Computed properties of Zr2Fe3Ni (R-3m)

The starting structure is a calculated one from the Alexandria database (agm005843127).

Structure relaxed by r2SCAN in our DFT code. Relaxed separately: the hybrid HSE06 (our DFT code), PBEsol (VASP) and the machine-learned potential SevenNet-l3i5.

Computing times, on virtual CPUs of a shared AMD EPYC server
Method | k-points | One run
r2SCAN (our DFT code) | 10×10×10 | 2.5 min on 1 CPU
r2SCAN (VASP) | 10×10×10 | not given
PBEsol (VASP) | 10×10×10 | not given
r2SCAN+rVV10 (our DFT code) | 10×10×10 | 77 s on 1 CPU
HSE06 (our DFT code) | 8×8×8 | 3.1 min on 12 CPUs
SevenNet-l3i5 | n/a | under 1 s on 1 CPU
PBEsol+DMFT (w2dynamics) | 10×10×10 | not given
One run is the wall time to compute the 6-atom cell from scratch, at fixed geometry with those k-points, plus any analysis of its bands, orbitals and charges, which differs between methods. DMFT's k-points and times are for primitive cells, which can have fewer atoms, and one run covers its bands and all the iterations of its loop.

r2SCAN tends to overstate a metal's moments. HSE06 tends to make a metal's bands too wide and its moments too large, so a GGA is often nearer to measurement. The density of states is a broadened average over interpolated bands, and can be 20% or more from the value at the Fermi level itself. Bulk Zr2Fe3Ni was computed with parallel spins. At its relaxed geometry under PBEsol, one antiparallel start ends about 30 meV per magnetic atom lower, so the moment, gap and stability given are not the ground state's. That test may not hold for r2SCAN, which finds much larger moments.

{"space_group": "R-3m (No. 166, hexagonal axes)", "abc_angstrom": [4.958, 4.958, 12.404], "angles": [90, 90, 120], "sites": [["Fe", "9d", 0, 0.5, 0.5], ["Ni", "3a", 0, 0, 0], ["Zr", "6c", 0, 0, 0.3753]]}

At 0 K, SevenNet-l3i5 finds no imaginary vibration in a supercell of 48 atoms.

Formation energy (eV/atom): r2SCAN gives −0.188, PBEsol gives −0.324, SevenNet-l3i5 gives −0.344
Spin moment per atom (μB): r2SCAN gives 0.92, HSE06 gives 1.46, PBEsol gives 0.42
Volume per atom (Å³): r2SCAN gives 14.67, PBEsol gives 13.47, SevenNet-l3i5 gives 14.37
Bulk modulus (GPa): SevenNet-l3i5 gives 134
Density of states at E_F (states/eV per atom): r2SCAN gives 1.10, HSE06 gives 0.56, PBEsol gives 1.11

It has no band gap in r2SCAN. It has none in HSE06 either. The force field EAM disagrees on the bulk modulus, giving 191 GPa. Dynamical mean-field theory (PBEsol+DMFT in w2dynamics; U = 6.6 eV and J = 0.82 eV on Fe d; U = 8.5 eV and J = 0.93 eV on Ni d) describes the paramagnet at 600 K. Such results depend on U and J. The paramagnet is a metal whose quasiparticles are damped, so its mass enhancement is rough. It has a mass enhancement of 2.3 and unscreened d moments of up to 1.0 μB.